Relaxed structures from a DFT study of interstitial O in CdS (F-43m)

They can include metastable forms and reference structures, such as a clean host or a free molecule. Learned potentials proposed many of the starting structures, and made any amorphous part.

A periodic cell (Cd64OS64, charge +1, atomic moments summing to 0.7 μB), relaxed in r2SCAN:
129
Lattice="-11.755 0 11.755 0 11.755 11.755 -11.755 11.755 0" pbc="T T T"
Cd -8.818 8.82 0.003
Cd -8.815 11.766 2.954
S -4.469 4.472 4.357
S -7.355 7.346 4.391
S -10.259 10.239 4.404
S -13.267 12.692 4.45
O -13.216 14.258 4.403
Cd -5.875 0.011 5.864
Cd -5.926 5.909 5.896
Cd -8.795 8.779 5.897
Cd -2.945 8.818 5.884
Cd -5.869 11.744 5.882
Cd -3.093 3.283 6.039
Cd -11.545 11.577 6.099
S -7.345 10.274 7.349
S -16.101 13.242 7.288
S -7.337 4.379 7.35
S -10.275 7.316 7.356
S -4.409 7.334 7.351
S -13.233 10.226 7.382
S -10.247 13.255 7.387
S -13.167 16.229 7.412
Cd -8.806 5.847 8.826
Cd -17.63 8.818 8.815
Cd -11.734 8.771 8.844
Cd -5.88 8.806 8.821
Cd -8.788 11.737 8.844
Cd -2.944 11.743 8.807
Cd -14.678 11.766 8.815
Cd -17.629 14.655 8.813
Cd -11.748 14.693 8.87
Cd -14.708 17.665 8.868
S -10.28 4.377 10.294
S -13.242 7.338 10.282
S -7.344 7.328 10.285
S -16.157 10.3 10.265
S -10.281 10.272 10.286
S -4.409 10.275 10.287
S -19.099 13.2 10.285
S -13.22 13.213 10.294
S -7.347 13.234 10.286
S -16.165 16.135 10.277
S -10.272 16.172 10.295
S -13.204 19.102 10.298
Cd -11.736 5.9 11.712
Cd -14.692 8.834 11.74
Cd -2.957 8.78 11.737
Cd -5.907 11.737 11.726
Cd -17.639 17.602 11.746
Cd -17.637 5.888 11.751
Cd -8.811 8.802 11.752
Cd -17.623 11.739 11.762
Cd -11.747 11.742 11.762
Cd -0.016 11.767 11.754
Cd -20.572 14.654 11.756
Cd -14.695 14.686 11.764
Cd -8.819 14.692 11.761
Cd -11.751 17.625 11.769
S -13.277 4.465 13.165
S -10.281 7.331 13.222
S -16.181 7.379 13.206
S -19.121 10.3 13.229
S -13.221 10.276 13.223
S -7.345 10.272 13.223
S -16.159 13.208 13.225
S -10.281 13.214 13.223
S -4.451 13.255 13.187
S -19.109 16.133 13.22
S -13.221 16.148 13.224
S -7.354 16.172 13.215
S -16.17 19.072 13.216
S -10.284 19.101 13.225
S -13.219 21.996 13.202
S -22.097 13.238 13.281
Cd -11.601 3.262 14.54
Cd -3.165 11.576 14.484
Cd -14.709 5.942 14.675
Cd -17.645 8.834 14.693
Cd -11.746 8.817 14.686
Cd -14.689 11.746 14.696
Cd -8.821 11.742 14.688
Cd -17.621 14.685 14.689
Cd -11.755 14.68 14.694
Cd -5.93 14.694 14.692
Cd -14.696 17.611 14.689
Cd -8.828 17.625 14.693
Cd -20.525 17.655 14.677
Cd -17.658 20.525 14.676
Cd -11.76 20.535 14.7
S -13.223 7.35 16.163
S -16.163 10.277 16.165
S -10.282 10.276 16.162
S -19.093 13.214 16.166
S -13.223 13.212 16.163
S -7.354 13.213 16.162
S -16.162 16.148 16.164
S -10.284 16.148 16.162
S -21.982 16.222 16.216
S -19.096 19.093 16.183
S -13.223 19.075 16.163
S -16.196 21.981 16.175
Cd -11.735 5.945 17.65
Cd -8.799 8.835 17.633
Cd -11.757 11.746 17.628
Cd -20.522 14.692 17.637
Cd -14.691 14.682 17.631
Cd -8.826 14.685 17.636
Cd -17.62 17.62 17.635
Cd -11.75 17.612 17.636
Cd -14.69 20.526 17.632
S -13.225 10.276 19.103
S -16.164 13.216 19.103
S -10.286 13.207 19.101
S -13.224 16.148 19.102
S -19.096 16.169 19.114
S -22.019 19.136 19.123
S -16.166 19.092 19.108
S -19.08 22.055 19.099
Cd -11.753 8.836 20.586
Cd -8.823 11.74 20.564
Cd -17.627 14.691 20.566
Cd -11.751 14.685 20.561
Cd -20.565 17.643 20.577
Cd -14.694 17.62 20.562
S -13.228 13.214 22.032
S -16.175 16.169 22.036
S -19.101 19.116 22.043
S -22.044 22.057 22.063
Cd -14.701 14.69 23.46

A periodic cell (Cd64OS64, charge -1, atomic moments summing to 0.8 μB), relaxed in r2SCAN:
129
Lattice="-11.755 0 11.755 0 11.755 11.755 -11.755 11.755 0" pbc="T T T"
Cd -5.868 5.864 0.026
Cd -8.853 8.836 0.037
Cd -2.934 0.015 2.934
Cd -5.879 2.951 2.928
S -4.403 4.412 4.404
S -7.349 7.345 4.407
S -10.29 10.284 4.405
S -13.22 13.231 4.405
Cd -14.664 8.835 5.843
Cd -8.845 14.621 5.85
Cd -5.853 0.069 5.853
Cd -2.928 2.952 5.879
Cd -5.876 5.879 5.876
Cd -0.021 5.864 5.871
Cd -8.818 8.819 5.876
Cd -11.769 11.749 5.878
S -7.347 4.409 7.348
S -10.287 7.345 7.345
S -4.406 7.345 7.349
S -7.347 10.283 7.347
S -13.226 10.29 7.353
S -16.134 13.249 7.357
S -10.315 13.195 7.358
S -13.225 16.151 7.362
Cd -8.841 0.069 8.841
Cd -11.768 2.953 8.815
Cd -14.674 5.865 8.823
Cd -8.818 5.88 8.818
Cd -11.762 8.818 8.816
Cd -5.876 8.819 8.819
Cd -14.732 11.722 8.84
Cd -8.82 11.755 8.82
Cd -5.849 14.621 8.844
Cd -17.63 14.694 8.819
Cd -11.727 14.717 8.848
Cd -14.688 17.633 8.821
Cd -0.031 8.836 8.852
S -16.236 10.217 10.215
S -10.213 16.222 10.213
S -10.291 4.413 10.291
S -7.345 7.345 10.288
S -13.225 7.353 10.295
S -10.289 10.278 10.29
S -4.404 10.284 10.29
S -19.093 13.249 10.315
S -13.225 13.214 10.279
S -7.358 13.196 10.314
S -16.158 16.161 10.291
S -13.232 19.089 10.309
Cd -14.731 8.849 11.719
Cd -17.61 11.723 11.718
Cd -8.848 14.717 11.727
Cd -11.722 17.595 11.722
Cd -11.76 0.015 11.761
Cd -14.696 2.952 11.753
Cd -8.816 2.952 11.766
Cd -11.76 5.892 11.758
Cd -8.816 8.817 11.762
Cd -11.762 11.754 11.762
Cd -5.878 11.75 11.767
Cd -14.691 14.682 11.758
Cd -17.628 17.633 11.762
Cd -14.689 20.57 11.758
S -13.224 4.411 13.225
S -16.151 7.353 13.227
S -10.298 7.353 13.222
S -19.096 10.292 13.226
S -13.225 10.265 13.225
S -7.353 10.292 13.223
S -22.045 13.231 13.23
S -16.171 13.215 13.225
S -10.278 13.214 13.225
S -4.404 13.23 13.22
S -19.088 16.149 13.222
S -7.362 16.149 13.228
S -13.224 16.158 13.225
S -16.138 19.089 13.215
S -10.311 19.089 13.235
S -13.224 22.047 13.225
Cd -11.753 2.952 14.696
Cd -14.689 5.892 14.691
Cd -8.826 5.864 14.668
Cd -17.633 8.817 14.687
Cd -11.72 8.849 14.73
Cd -5.841 8.837 14.657
Cd -8.84 11.723 14.731
Cd -20.571 11.75 14.682
Cd -14.687 11.754 14.687
Cd -17.602 14.718 14.722
Cd -11.759 14.682 14.69
Cd -14.727 17.596 14.727
Cd -8.821 17.633 14.688
Cd -11.761 20.569 14.691
S -19.08 19.102 16.018
S -19.091 13.197 16.135
S -7.356 13.249 16.135
S -13.217 19.089 16.142
S -13.224 7.352 16.155
S -10.214 10.217 16.235
S -16.159 10.278 16.16
S -13.224 13.215 16.171
S -22.037 16.157 16.166
S -16.236 16.222 16.236
S -10.291 16.161 16.159
S -16.155 22.062 16.155
Cd -14.687 8.817 17.633
Cd -11.718 11.723 17.609
Cd -17.629 11.755 17.629
Cd -14.723 14.718 17.601
Cd -8.819 14.694 17.63
Cd -11.761 17.633 17.628
Cd -17.798 17.741 17.786
Cd -20.409 20.46 17.786
S -13.223 10.29 19.097
S -16.134 13.196 19.091
S -10.315 13.25 19.093
S -19.102 15.946 19.103
S -13.224 16.152 19.088
S -22.171 19.101 19.125
O -19.106 19.071 19.101
S -16.035 19.101 19.08
S -19.102 22.249 19.102
Cd -20.409 17.741 20.417
Cd -17.798 20.46 20.417
Cd -14.681 11.749 20.57
S -13.229 13.23 22.045
S -16.166 16.156 22.039
S -22.048 22.062 22.05
S -19.124 19.1 22.186

A periodic cell (Cd64OS64), relaxed in r2SCAN:
129
Lattice="-11.755 0 11.755 0 11.755 11.755 -11.755 11.755 0" pbc="T T T"
Cd -2.931 5.856 2.936
Cd -5.971 8.796 3.024
Cd -8.843 11.767 2.957
S -4.405 4.384 4.399
S -10.322 10.3 4.425
S -13.228 13.239 4.392
S -7.425 7.308 4.477
Cd -5.865 5.856 5.866
Cd -14.658 8.787 5.9
Cd -2.947 8.808 5.883
Cd -8.883 8.854 5.92
Cd -11.771 11.802 5.885
Cd -5.9 11.756 5.895
Cd -14.699 14.685 5.883
Cd -11.761 17.629 5.883
S -10.128 6.971 7.136
S -7.263 4.285 7.3
S -4.418 7.33 7.347
S -13.268 10.351 7.343
S -16.164 13.196 7.333
S -7.371 10.283 7.366
S -10.289 13.242 7.357
S -13.231 16.152 7.352
O -11.358 7.272 8.136
Cd -11.739 2.961 8.795
Cd -8.666 5.732 8.817
Cd -14.603 5.935 8.801
Cd -17.634 8.807 8.827
Cd -5.88 8.811 8.812
Cd -8.808 11.794 8.819
Cd -17.597 14.631 8.846
Cd -11.772 14.691 8.834
Cd -14.699 17.625 8.818
Cd -8.82 17.628 8.82
Cd -11.757 20.566 8.817
Cd -14.746 11.764 8.852
Cd -12.029 9.066 9.111
S -10.282 4.425 10.278
S -7.341 7.324 10.276
S -16.21 10.295 10.323
S -10.251 10.326 10.328
S -4.402 10.275 10.273
S -19.126 13.219 10.305
S -13.237 13.21 10.301
S -7.321 13.233 10.281
S -16.164 16.148 10.291
S -10.289 16.152 10.291
S -13.224 19.089 10.285
S -13.389 7.397 10.463
Cd -14.681 2.96 11.736
Cd -11.757 5.928 11.707
Cd -2.935 8.815 11.75
Cd -5.862 11.752 11.749
Cd -8.818 14.676 11.749
Cd -8.842 2.951 11.761
Cd -8.808 8.787 11.757
Cd -11.788 11.741 11.785
Cd -17.681 11.757 11.795
Cd -14.711 14.68 11.767
Cd -17.629 17.625 11.761
Cd -11.758 17.623 11.758
Cd -8.823 20.564 11.759
Cd -14.859 8.836 11.911
S -13.208 4.425 13.202
S -10.288 7.348 13.228
S -7.322 10.259 13.206
S -22.053 13.224 13.227
S -16.186 13.219 13.242
S -10.265 13.173 13.201
S -4.384 13.222 13.204
S -13.232 16.146 13.222
S -7.334 16.135 13.207
S -19.109 16.162 13.226
S -16.157 19.093 13.216
S -10.288 19.087 13.231
S -13.217 22.034 13.217
S -16.27 7.308 13.324
S -19.136 10.272 13.262
S -13.26 10.287 13.261
Cd -11.788 14.602 14.626
Cd -11.761 2.96 14.68
Cd -8.818 5.882 14.697
Cd -11.769 8.808 14.697
Cd -14.738 11.748 14.727
Cd -8.807 11.71 14.678
Cd -2.934 11.752 14.687
Cd -17.649 14.701 14.707
Cd -5.869 14.67 14.681
Cd -14.701 17.625 14.687
Cd -8.803 17.606 14.667
Cd -17.616 20.564 14.699
Cd -11.754 20.568 14.691
S -10.228 16.005 16.039
S -7.312 13.158 16.133
S -13.235 7.335 16.168
S -16.201 10.266 16.188
S -10.29 10.27 16.162
S -19.116 13.225 16.176
S -13.244 13.206 16.171
S -22.043 16.166 16.164
S -16.166 16.16 16.167
S -19.095 19.099 16.165
S -13.21 19.077 16.155
S -16.122 22.008 16.16
Cd -11.772 17.428 17.423
Cd -11.757 11.746 17.631
Cd -8.785 14.617 17.603
Cd -20.573 14.712 17.64
Cd -14.709 14.684 17.642
Cd -17.622 17.641 17.64
Cd -20.572 20.564 17.634
Cd -17.611 23.461 17.624
S -13.227 10.274 19.101
S -16.172 13.211 19.107
S -10.283 13.21 19.098
S -19.095 16.168 19.106
S -13.22 16.154 19.073
S -22.043 19.093 19.104
S -16.153 19.103 19.111
S -19.1 22.025 19.107
Cd -14.685 11.758 20.571
Cd -17.607 14.718 20.575
Cd -20.572 23.501 20.571
S -13.21 13.236 22.022
S -16.123 16.188 22.01
S -19.106 19.091 22.049
S -22.042 22.031 22.042
Cd -11.76 11.761 23.499
Cd -17.623 17.605 23.487

A periodic cell (Cd64OS64), relaxed in r2SCAN:
129
Lattice="-11.755 0 11.755 0 11.755 11.755 -11.755 11.755 0" pbc="T T T"
Cd -2.944 5.881 2.936
Cd -5.887 8.821 2.936
Cd -8.818 11.748 2.952
O -13.108 14.397 4.317
S -4.469 4.444 4.389
S -7.359 7.344 4.396
S -10.27 10.242 4.402
S -13.568 12.879 4.754
Cd -8.813 2.935 5.883
Cd -5.915 5.897 5.89
Cd -8.808 8.793 5.89
Cd -2.941 8.813 5.88
Cd -11.709 11.64 5.941
Cd -5.879 11.748 5.879
Cd -17.614 11.773 5.904
Cd -8.812 14.688 5.874
Cd -11.753 17.637 5.883
Cd -3.057 3.136 5.998
S -7.349 10.274 7.349
S -10.285 13.207 7.334
S -7.367 4.416 7.363
S -10.295 7.338 7.354
S -4.412 7.337 7.352
S -13.258 10.222 7.399
S -16.225 13.271 7.41
S -13.205 16.202 7.411
Cd -8.818 0.003 8.823
Cd -11.757 2.938 8.82
Cd -8.831 5.883 8.832
Cd -11.755 8.801 8.835
Cd -5.882 8.812 8.82
Cd -2.941 11.748 8.817
Cd -14.721 11.772 8.8
Cd -8.816 11.751 8.816
Cd -11.756 14.663 8.821
Cd -5.881 14.684 8.818
Cd -8.82 17.625 8.817
Cd -11.752 20.577 8.826
Cd -5.935 2.958 8.875
Cd -14.707 17.653 8.856
S -10.291 4.401 10.297
S -7.354 7.347 10.294
S -13.252 7.357 10.277
S -16.177 10.292 10.283
S -10.289 10.284 10.285
S -4.41 10.275 10.288
S -19.144 13.221 10.328
S -13.235 13.208 10.287
S -7.35 13.212 10.286
S -10.283 16.139 10.28
S -16.178 16.171 10.308
S -13.211 19.101 10.299
Cd -11.747 5.929 11.713
Cd -2.951 8.794 11.747
Cd -11.753 17.61 11.749
Cd -5.893 5.884 11.771
Cd -14.71 8.827 11.752
Cd -8.817 8.83 11.756
Cd -0.012 11.749 11.755
Cd -17.64 11.758 11.758
Cd -11.762 11.751 11.757
Cd -5.881 11.751 11.752
Cd -20.602 14.69 11.787
Cd -14.699 14.69 11.752
Cd -8.819 14.682 11.757
Cd -5.879 17.625 11.758
Cd -8.818 20.559 11.756
S -13.245 4.481 13.142
S -16.175 7.351 13.223
S -10.283 7.355 13.222
S -19.116 10.287 13.222
S -13.23 10.278 13.227
S -7.345 10.284 13.229
S -16.167 13.22 13.227
S -10.288 13.211 13.228
S -4.398 13.208 13.22
S -13.227 16.149 13.226
S -7.342 16.139 13.222
S -19.112 16.157 13.231
S -16.169 19.095 13.235
S -10.281 19.073 13.22
S -13.218 21.999 13.208
S -22.078 13.215 13.263
Cd -11.629 3.174 14.571
Cd -2.999 11.649 14.643
Cd -8.772 5.932 14.685
Cd -11.759 8.817 14.698
Cd -5.893 8.805 14.696
Cd -14.698 11.753 14.695
Cd -8.818 11.751 14.701
Cd -17.637 14.692 14.695
Cd -11.757 14.686 14.695
Cd -5.883 14.663 14.694
Cd -14.7 17.619 14.695
Cd -8.812 17.61 14.691
Cd -11.756 20.538 14.694
S -13.228 7.339 16.167
S -16.166 10.277 16.164
S -10.287 10.278 16.17
S -19.102 13.214 16.164
S -13.227 13.216 16.167
S -7.347 13.208 16.175
S -10.286 16.149 16.167
S -21.956 16.242 16.184
S -16.17 16.152 16.169
S -19.09 19.115 16.191
S -13.231 19.08 16.17
S -16.209 21.982 16.195
Cd -11.756 11.753 17.636
Cd -14.697 14.69 17.635
Cd -17.645 17.618 17.64
Cd -11.757 17.619 17.638
Cd -14.711 20.531 17.649
Cd -20.568 20.583 17.648
S -13.224 10.277 19.105
S -16.165 13.213 19.104
S -10.288 13.22 19.107
S -19.106 16.145 19.112
S -13.23 16.152 19.109
S -22.038 19.108 19.114
S -16.182 19.072 19.12
S -19.097 22.048 19.116
Cd -14.703 17.619 20.582
Cd -17.64 20.567 20.578
S -13.225 13.214 22.04
S -16.175 16.146 22.043
S -19.106 19.086 22.044
S -22.037 22.043 22.055
Cd -14.693 14.689 23.502

A periodic cell (Cd64OS64), relaxed in r2SCAN:
129
Lattice="-11.755 0 11.755 0 11.755 11.755 -11.755 11.755 0" pbc="T T T"
Cd -2.935 5.865 2.929
Cd -8.831 5.884 2.978
Cd -11.743 8.803 2.975
S -7.225 7.342 4.298
S -10.287 10.383 4.329
S -4.398 4.397 4.398
S -13.235 13.236 4.397
Cd -8.648 8.961 5.636
Cd -8.82 2.924 5.896
Cd -2.937 2.943 5.875
Cd -5.852 5.887 5.859
Cd -0.001 5.874 5.874
Cd -14.714 8.82 5.897
Cd -5.886 11.73 5.869
Cd -11.746 11.793 5.858
O -10.081 7.399 6.124
S -7.331 4.415 7.33
S -4.392 7.342 7.347
S -13.223 10.315 7.323
S -16.165 13.228 7.335
S -10.283 13.239 7.348
S -13.223 16.161 7.348
S -7.359 10.261 7.362
S -10.601 7.014 7.639
Cd -5.867 2.946 8.802
Cd -5.859 8.792 8.828
Cd -0.002 8.812 8.816
Cd -2.94 11.738 8.822
Cd -14.694 11.776 8.803
Cd -8.829 11.768 8.82
Cd -11.756 14.701 8.823
Cd -5.884 14.681 8.813
Cd -14.686 17.629 8.823
Cd -8.817 17.629 8.816
Cd -8.756 5.799 8.905
Cd -11.816 8.89 8.862
S -10.306 4.352 10.325
S -13.241 7.318 10.293
S -7.325 7.337 10.315
S -16.149 10.288 10.26
S -10.286 10.3 10.303
S -4.413 10.276 10.297
S -19.094 13.229 10.262
S -13.226 13.226 10.285
S -7.348 13.214 10.29
S -16.16 16.159 10.286
S -10.287 16.163 10.293
S -13.223 19.098 10.293
Cd -14.685 8.816 11.726
Cd -17.616 11.766 11.712
Cd -2.947 14.679 11.749
Cd -5.893 17.6 11.745
Cd -11.764 5.862 11.765
Cd -8.823 8.81 11.759
Cd -11.767 11.762 11.763
Cd -5.879 11.752 11.765
Cd -20.556 14.671 11.761
Cd -14.695 14.692 11.752
Cd -8.814 14.692 11.756
Cd -17.613 17.617 11.779
Cd -11.757 17.631 11.767
Cd -14.689 20.572 11.764
Cd -8.822 20.563 11.763
Cd -11.774 23.488 11.756
S -13.235 4.389 13.218
S -16.126 7.312 13.164
S -10.291 7.336 13.223
S -19.08 10.301 13.184
S -13.23 10.275 13.214
S -7.353 10.28 13.23
S -22.066 13.235 13.192
S -16.163 13.217 13.208
S -10.279 13.206 13.215
S -4.413 13.22 13.23
S -19.099 16.149 13.228
S -13.233 16.153 13.226
S -7.361 16.157 13.231
S -16.168 19.107 13.229
S -10.29 19.097 13.239
S -13.226 22.026 13.242
Cd -17.547 8.83 14.585
Cd -20.548 11.811 14.614
Cd -11.758 2.939 14.686
Cd -11.759 8.814 14.689
Cd -5.88 8.818 14.701
Cd -14.702 11.742 14.672
Cd -8.816 11.753 14.702
Cd -2.94 11.752 14.691
Cd -11.775 14.646 14.667
Cd -17.628 14.679 14.684
Cd -5.884 14.695 14.691
Cd -20.57 17.627 14.69
Cd -14.721 17.618 14.681
S -16.159 10.28 16.149
S -10.29 16.092 16.133
S -13.277 19.104 16.149
S -13.226 7.337 16.154
S -10.291 10.279 16.163
S -19.094 13.217 16.157
S -13.244 13.196 16.151
S -7.347 13.222 16.168
S -16.174 16.143 16.159
S -22.042 16.157 16.157
S -19.102 19.094 16.164
S -16.166 22.042 16.168
Cd -11.902 17.477 17.493
Cd -14.689 8.816 17.621
Cd -8.817 8.814 17.632
Cd -11.761 11.753 17.63
Cd -5.883 11.754 17.633
Cd -14.763 14.614 17.619
Cd -20.563 14.696 17.622
Cd -17.629 17.627 17.631
S -13.226 10.278 19.099
S -16.199 13.172 19.118
S -10.293 13.211 19.109
S -13.308 16.065 19.089
S -19.1 16.158 19.101
S -22.042 19.096 19.1
S -16.166 19.09 19.111
S -19.102 22.034 19.105
Cd -11.774 14.684 20.567
Cd -14.692 17.604 20.56
Cd -17.637 20.564 20.576
Cd -20.575 23.501 20.576
S -13.235 13.204 22.043
S -16.17 16.14 22.034
S -19.105 19.095 22.045
S -22.043 22.031 22.045

A periodic cell (Cd27OS27, charge +1, atomic moments summing to 0.7 μB), relaxed in r2SCAN:
55
Lattice="-8.8163 0 8.8163 0 8.8163 8.8163 -8.8163 8.8163 0" pbc="T T T"
Cd -5.925 2.978 2.968
Cd -2.984 5.923 2.968
S -9.939 10.012 4.085
S -4.507 4.495 4.403
S -7.362 7.346 4.379
O -11.334 10.539 4.518
Cd -8.85 2.969 5.885
Cd -5.945 5.941 5.92
Cd -2.979 8.847 5.886
Cd -8.741 8.68 6.013
Cd -3.263 3.188 6.112
S -7.395 10.316 7.343
S -10.302 13.224 7.345
S -7.403 4.436 7.367
S -10.371 7.361 7.362
S -4.431 7.368 7.374
S -13.309 10.273 7.41
Cd -5.922 3 8.834
Cd -8.868 5.932 8.819
Cd -2.961 5.892 8.817
Cd -5.944 8.836 8.806
Cd -8.864 11.768 8.849
Cd -5.924 14.713 8.809
Cd -11.803 8.853 8.865
S -16.142 10.244 10.241
S -4.487 10.356 10.24
S -10.381 4.454 10.25
S -13.259 7.33 10.277
S -7.388 7.362 10.303
S -10.332 10.308 10.308
S -7.379 13.231 10.275
S -13.266 13.264 10.302
S -10.291 16.166 10.29
Cd -8.705 3.11 11.472
Cd -3.268 8.616 11.502
Cd -5.949 5.885 11.784
Cd -14.681 8.818 11.753
Cd -8.861 8.847 11.767
Cd -11.81 11.789 11.761
Cd -8.835 14.677 11.767
S -10.331 7.37 13.23
S -13.257 10.293 13.226
S -7.386 10.307 13.232
S -16.244 13.196 13.219
S -10.319 13.226 13.226
S -13.286 16.156 13.262
Cd -8.869 5.913 14.67
Cd -5.935 8.862 14.7
Cd -14.72 11.77 14.674
Cd -11.78 14.684 14.685
S -13.279 13.237 16.141
S -16.202 16.152 16.143
S -10.312 10.293 16.163
Cd -8.842 8.829 17.594
Cd -11.794 11.783 17.575

A periodic cell (Cd27OS27), relaxed in r2SCAN:
55
Lattice="-8.8163 0 8.8163 0 8.8163 8.8163 -8.8163 8.8163 0" pbc="T T T"
Cd -2.908 5.788 2.946
O -1.486 2.673 3.833
S -4.452 4.4 4.416
S -7.373 7.375 4.377
S -10.66 10.142 4.654
Cd -0.05 5.818 5.821
Cd -5.902 5.916 5.837
Cd -8.782 8.894 5.843
Cd -3.177 2.988 6.077
S -10.348 7.439 7.248
S -7.375 4.44 7.303
S -4.419 7.356 7.316
S -7.328 10.325 7.323
S -10.319 13.197 7.345
S -13.389 10.215 7.443
Cd -8.818 6.036 8.668
Cd -11.724 2.95 8.818
Cd -5.973 2.977 8.824
Cd -2.957 5.892 8.789
Cd -11.808 8.794 8.833
Cd -0.045 8.801 8.774
Cd -5.853 8.866 8.784
Cd -8.83 11.748 8.811
Cd -5.896 14.688 8.812
S -10.263 4.555 10.102
S -7.346 7.393 10.23
S -13.259 13.231 10.25
S -13.224 7.281 10.311
S -16.184 10.229 10.261
S -10.319 10.274 10.263
S -4.389 10.292 10.279
S -7.364 13.205 10.288
S -10.315 16.157 10.278
Cd -8.603 3.207 11.455
Cd -5.896 5.922 11.698
Cd -3.039 8.724 11.741
Cd -14.669 8.806 11.732
Cd -8.84 8.814 11.723
Cd -5.883 11.739 11.748
Cd -11.777 11.776 11.715
Cd -8.831 14.698 11.742
S -10.299 7.329 13.196
S -13.223 10.285 13.191
S -7.381 10.274 13.204
S -10.317 13.229 13.203
S -16.105 13.257 13.204
S -13.304 16.124 13.254
Cd -11.758 8.818 14.656
Cd -5.974 8.785 14.697
Cd -14.659 11.779 14.662
Cd -8.834 11.773 14.662
Cd -11.786 14.684 14.689
S -10.299 10.286 16.129
S -13.226 13.213 16.175
S -16.234 16.092 16.156

A periodic cell (Cd27OS27, charge +1, net moment 1 μB), relaxed in HSE06:
55
Lattice="-8.8163 0 8.8163 0 8.8163 8.8163 -8.8163 8.8163 0" pbc="T T T"
Cd -0.025 0.031 0.008
Cd -5.885 8.845 2.962
S -4.458 4.466 4.361
S -7.339 7.323 4.407
O -10.283 11.309 4.409
S -10.334 9.746 4.458
Cd -5.874 0.032 5.867
Cd -5.902 5.881 5.902
Cd -2.947 8.814 5.883
Cd -3.097 3.284 6.046
Cd -8.614 8.652 6.105
S -13.175 10.314 7.306
S -7.341 4.375 7.36
S -10.304 7.308 7.375
S -4.412 7.331 7.356
S -7.318 10.314 7.388
S -10.229 13.283 7.405
Cd -14.702 5.915 8.825
Cd -8.8 5.87 8.808
Cd -11.741 8.845 8.817
Cd -5.883 8.795 8.819
Cd -14.695 11.713 8.821
Cd -11.774 14.698 8.842
Cd -8.816 11.76 8.864
S -10.344 4.457 10.247
S -7.345 7.327 10.289
S -13.244 7.403 10.274
S -16.211 10.311 10.336
S -10.278 10.279 10.296
S -4.45 10.315 10.259
S -13.231 13.193 10.283
S -7.348 13.244 10.29
S -10.28 16.14 10.285
Cd -8.666 3.258 11.606
Cd -3.17 8.65 11.554
Cd -11.776 5.951 11.738
Cd -14.683 14.684 11.742
Cd -8.815 8.811 11.754
Cd -11.757 11.75 11.758
Cd -5.923 11.763 11.76
Cd -8.831 14.673 11.773
S -10.288 7.35 13.228
S -13.223 10.282 13.238
S -7.354 10.279 13.223
S -10.29 13.203 13.23
S -13.249 16.12 13.248
S -16.124 13.275 13.286
Cd -8.8 5.955 14.717
Cd -14.66 11.76 14.701
Cd -8.821 11.751 14.697
Cd -11.752 14.662 14.697
S -10.3 10.283 16.163
S -13.24 13.24 16.178
S -16.148 16.22 16.188
Cd -11.766 11.761 17.599

A periodic cell (Cd27OS27), relaxed in HSE06:
55
Lattice="-8.8163 0 8.8163 0 8.8163 8.8163 -8.8163 8.8163 0" pbc="T T T"
Cd -2.984 2.965 0.031
Cd -5.897 2.975 2.971
Cd -2.938 5.882 2.975
Cd -5.892 8.802 2.969
Cd -8.853 11.731 2.977
S -4.41 4.405 4.441
S -7.355 7.312 4.431
S -10.318 10.254 4.44
Cd -8.859 2.928 5.934
Cd -11.66 5.776 5.896
Cd -5.893 5.861 5.915
Cd -8.819 8.805 5.891
Cd -2.933 8.795 5.908
Cd -11.745 11.778 5.9
Cd -6.14 0.216 6.168
S -7.332 10.264 7.345
S -10.234 13.214 7.33
S -7.355 4.37 7.382
S -10.281 7.31 7.355
S -4.402 7.312 7.371
S -13.175 10.262 7.377
Cd -14.704 5.912 8.817
Cd -8.83 5.858 8.841
Cd -5.87 8.806 8.821
Cd -14.729 11.67 8.813
Cd -8.807 11.738 8.821
Cd -11.735 14.646 8.802
Cd -11.737 8.774 8.852
Cd -8.957 17.624 8.953
S -13.16 13.061 10.197
S -10.301 4.394 10.319
S -13.228 7.332 10.319
S -7.324 7.301 10.282
S -10.224 10.212 10.292
S -16.199 10.252 10.329
S -4.451 10.298 10.31
S -7.341 13.216 10.28
S -10.376 16.105 10.377
Cd -5.918 5.654 11.565
Cd -8.755 8.77 11.803
Cd -3.006 8.854 11.782
Cd -11.722 11.666 11.752
Cd -8.805 14.669 11.76
S -13.07 15.8 12.986
S -13.217 10.248 13.246
S -7.389 10.341 13.245
S -10.251 13.142 13.197
S -16.162 13.178 13.214
S -10.27 7.33 13.254
O -14.412 16.155 13.811
Cd -14.677 11.756 14.697
Cd -17.547 14.722 14.687
S -10.332 10.279 16.222
S -13.238 13.237 16.176
S -16.303 16.18 16.332

A periodic cell (Cd27OS27, charge -1, net moment 1 μB), relaxed in HSE06:
55
Lattice="-8.8163 0 8.8163 0 8.8163 8.8163 -8.8163 8.8163 0" pbc="T T T"
Cd -2.932 2.943 0.013
Cd -5.9 5.887 0.018
Cd -2.918 0.067 2.921
Cd -0.008 2.943 2.936
Cd -8.805 5.886 2.92
Cd -5.9 8.755 2.919
S -4.407 4.402 4.411
S -7.368 7.329 4.425
S -10.263 10.289 4.427
Cd -5.899 0.068 5.9
Cd -8.81 2.944 5.884
Cd -5.884 5.878 5.886
Cd -8.82 8.816 5.934
Cd -2.917 8.755 5.901
Cd -11.75 11.759 5.885
Cd -8.829 14.702 5.901
S -10.331 7.295 7.304
S -7.303 10.314 7.307
S -7.359 4.41 7.36
S -4.422 7.33 7.37
S -13.208 10.288 7.371
S -10.272 13.205 7.36
Cd -8.816 0.018 8.819
Cd -5.885 2.942 8.807
Cd -8.816 5.943 8.818
Cd -2.916 5.887 8.802
Cd -11.701 8.817 8.815
Cd -5.932 8.816 8.822
Cd -8.817 11.696 8.818
S -13.202 13.216 10.188
S -10.272 4.41 10.279
S -13.209 7.33 10.268
S -7.298 7.294 10.336
S -16.158 10.276 10.293
S -10.328 10.314 10.332
S -4.423 10.288 10.268
S -7.358 13.206 10.279
S -10.282 16.175 10.285
Cd -8.813 8.816 11.702
Cd -11.749 5.878 11.75
Cd -5.883 11.759 11.751
Cd -11.901 11.832 11.894
Cd -14.55 14.611 11.894
S -10.263 7.329 13.213
S -13.224 10.089 13.227
S -7.368 10.29 13.211
S -16.251 13.216 13.249
O -13.228 13.218 13.224
S -10.198 13.217 13.206
S -13.224 16.354 13.228
Cd -14.55 11.831 14.558
Cd -11.902 14.611 14.557
S -10.289 10.276 16.162
S -16.166 16.175 16.17
S -13.245 13.216 16.265
